Relaxed structures: ZrN

In ZrN, one Zr atom in 16 was replaced by Nb, Mo or Hf. All runs used one cell of 32 atoms, in which the atoms and the lattice relaxed.

Mo substituting for Zr in ZrN (Fm-3m), 1 in 16, relaxed in PBEsol:
{"group": "Im-3m", "cell": {"a": 9.072}, "sites": [["Mo", "2a", 0, 0, 0], ["N", "8c", 0.25, 0.25, 0.25], ["N", "12d", 0, 0.25, 0.5], ["N", "12e", 0, 0, 0.2508], ["Zr", "6b", 0, 0, 0.5], ["Zr", "24h", 0, 0.2486, 0.2486]]}
